Relaxed structures: Ba3ScHf2O9

One point defect at a time was put into Ba3ScHf2O9: O vacancy (next to 1 Hf and 1 Sc); N interstitial. The perfect cell has 30 atoms. Its lattice was held, and the atoms relaxed.

Ba3ScHf2O9 (P-3m1), relaxed in PBEsol:
{"group": "P-3m1", "cell": {"a": 5.878, "c": 7.207}, "sites": [["Ba", "1a", 0, 0, 0], ["Ba", "2d", "1/3", "2/3", 0.3378], ["Hf", "2d", "1/3", "2/3", 0.8312], ["O", "3e", 0, 0.5, 0], ["O", "6i", 0.1675, 0.335, 0.6681], ["Sc", "1b", 0, 0, 0.5]]}

A neutral O vacancy (next to 1 Hf and 1 Sc) in Ba3ScHf2O9 (P-3m1), 30-atom cell, relaxed in PBEsol:
29
Lattice="5.8776 0 0 -2.9388 5.0902 0 0 0 14.4132" pbc="T T T"
O 1.389 2.592 0.164
Hf 2.916 1.71 1.234
O 4.5 0.795 2.224
Ba -0.01 3.399 2.327
O 1.637 0.736 2.608
O 3.12 3.304 2.608
Sc 5.75 0.074 3.463
Ba 2.987 1.669 4.768
O -0.07 1.759 4.776
O 1.38 4.272 4.776
Hf 0.132 3.317 6.1
O 2.738 0.073 6.986
O 4.245 2.682 6.986
O 1.396 2.587 7.319
Ba -2.891 5.063 7.387
Hf 2.978 1.674 8.443
O 4.482 0.806 9.453
O 1.54 0.817 9.58
O 3.001 3.348 9.58
Ba 0.027 3.378 9.775
Sc -2.903 5.069 10.831
O 0.017 1.701 12.038
Ba 2.94 1.696 12.006
O -1.444 4.227 12.001
O 1.474 4.225 12.038
Hf -0.024 3.407 13.208
Ba 5.863 0.008 14.306
O 2.861 0.046 14.406
O 4.33 2.59 14.406

A neutral O vacancy (next to 1 Hf and 1 Sc) in Ba3ScHf2O9 (P-3m1), 30-atom cell, relaxed in r2SCAN:
29
Lattice="5.9107 0 0 -2.9554 5.1188 0 0 0 14.4935" pbc="T T T"
O 2.893 0.038 0.001
O 4.369 2.595 0.001
O 1.409 2.599 0.14
Hf 2.931 1.72 1.229
O 4.491 0.819 2.274
Ba -0.005 3.415 2.333
O 1.616 0.759 2.593
O 3.106 3.34 2.593
Sc 5.773 0.079 3.478
Ba 2.995 1.683 4.79
O -0.053 1.763 4.818
O 1.402 4.283 4.818
Hf 0.144 3.329 6.143
O 2.78 0.057 7.041
O 4.296 2.683 7.041
O 1.423 2.591 7.344
Ba -2.916 5.096 7.417
Hf 2.995 1.684 8.498
O 4.498 0.815 9.512
O 1.549 0.826 9.632
O 3.014 3.364 9.632
Ba 0.023 3.399 9.817
Sc -2.922 5.1 10.894
O 0.01 1.717 12.103
Ba 2.955 1.706 12.072
O -1.457 4.254 12.081
O 1.474 4.252 12.103
Hf -0.024 3.426 13.275
Ba 5.896 0.008 14.397

A neutral N interstitial in Ba3ScHf2O9 (P-3m1), 30-atom cell, relaxed in PBEsol:
{"group": "C2", "cell": {"a": 10.18, "b": 5.878, "c": 14.413, "beta": 90.0}, "sites": [["Ba", "4c", 0.0047, 0.9901, 0.261], ["Ba", "4c", 0.166, 0.488, 0.5776], ["Ba", "4c", 0.1948, 0.5017, 0.097], ["Hf", "4c", 0.1668, 0.5008, 0.8272], ["Hf", "4c", 0.1671, 0.489, 0.3385], ["N", "2a", 0, 0.3865, 0], ["O", "4c", 0.0083, 0.4792, 0.2447], ["O", "4c", 0.0573, 0.2543, 0.9337], ["O", "4c", 0.0814, 0.2462, 0.4172], ["O", "4c", 0.0854, 0.7449, 0.4118], ["O", "4c", 0.0862, 0.7618, 0.9007], ["O", "4c", 0.1674, 0.9838, 0.5829], ["O", "4c", 0.1794, 0.965, 0.0789], ["O", "4c", 0.2324, 0.22, 0.7539], ["O", "4c", 0.2475, 0.2209, 0.2554], ["Sc", "2a", 0, 0.9305, 0], ["Sc", "2b", 0, 0.9918, 0.5]]}

A neutral N interstitial in Ba3ScHf2O9 (P-3m1), 30-atom cell, relaxed in r2SCAN:
{"group": "C2", "cell": {"a": 10.238, "b": 5.911, "c": 14.493, "beta": 90.0}, "sites": [["Ba", "4c", 0.005, 0.99, 0.7602], ["Ba", "4c", 0.1658, 0.4879, 0.0779], ["Ba", "4c", 0.1943, 0.5029, 0.5963], ["Hf", "4c", 0.1669, 0.5017, 0.3268], ["Hf", "4c", 0.1672, 0.4892, 0.8386], ["N", "2b", 0, 0.3822, 0.5], ["O", "4c", 0.0076, 0.4799, 0.7449], ["O", "4c", 0.058, 0.2516, 0.4339], ["O", "4c", 0.0825, 0.2453, 0.9166], ["O", "4c", 0.085, 0.7428, 0.9121], ["O", "4c", 0.0862, 0.7569, 0.4026], ["O", "4c", 0.1677, 0.9855, 0.0832], ["O", "4c", 0.1787, 0.9668, 0.5802], ["O", "4c", 0.2341, 0.2233, 0.2535], ["O", "4c", 0.2492, 0.2242, 0.7546], ["Sc", "2a", 0, 0.9917, 0], ["Sc", "2b", 0, 0.93, 0.5]]}
